Monoclinic Cd2Mg4S2Te3Se from first principles

This crystal was modelled from HgZn2SSe2 (P3m1; itself made from ZnSe by substitution) by replacing 75% of the Se by Te in an ordered pattern, then replacing Zn by Mg, then replacing Hg by Cd.

We optimised the atoms and lattice with plane-wave HSE06 in VASP, keeping the symmetry. For comparison we relaxed it with r2SCAN (VASP) and the machine-learned potential PET-OMAD-S.

Computing times, on virtual CPUs of a shared Intel Xeon server
Method | k-points | One run
HSE06 (VASP) | 4×2×4 | not given
r2SCAN (VASP) | 6×4×6 | not given
GLLB-SC (GPAW) | 6×4×6 | 11 min on 2 CPUs
TASK (VASP) | 6×4×6 | not given
HSEsol (VASP) | 3×2×3 | not given
PET-OMAD-S | n/a | under 1 s on 1 CPU
One run is the wall time to compute the 12-atom cell from scratch, at fixed geometry with those k-points, plus any analysis of its bands, orbitals and charges, which differs between methods. Semilocal runs correct the energies, forces and stresses of HSE06 (VASP) for a coarse k-mesh, and a single run's time leaves them out.

Spin-orbit coupling is left out of the properties listed below, though the crystal holds Te. The formation energy's elemental references include the S8 molecule. The HSE06 k-mesh is coarse, which can put its gap about 0.05 eV off.

The crystal is monoclinic, Cm (No. 8), with a = 22.634 Å, b = 4.351 Å, c = 7.531 Å, β = 109.4°. Its sites are S 2a (0.5387, 0, 0.874), 2a (0.0387, 0, 0.370); Mg 2a (0.0059, 0, 0.005), 2a (0.5130, 0, 0.514), 2a (0.6535, 0, 0.988), 2a (0.1525, 0, 0.484); Te 2a (0.2041, 0, 0.868), 2a (0.7034, 0, 0.372), 2a (0.3840, 0, 0.383); Se 2a (0.8844, 0, 0.886); Cd 2a (0.3367, 0, 0.991), 2a (0.8350, 0, 0.516).

Method | Band gap (eV) | Formation energy (eV/atom) | Volume per atom (Å³) | Bulk modulus (GPa)
HSE06 | 1.90 | −1.031 | 29.15 | n/a
r2SCAN | 1.57 | −1.069 | 29.13 | n/a
PET-OMAD-S | n/a | −0.864 | 28.68 | 43

In HSE06 the gap is direct in this ordered cell; the valence edge is mainly Te p. TASK in the program VASP disagrees on the band gap, giving 2.65 eV. PBEsol in the program VASP disagrees on the band gap, giving 0.98 eV.

At 0 K, PET-OMAD-S finds no imaginary vibration in a supercell of 24 atoms.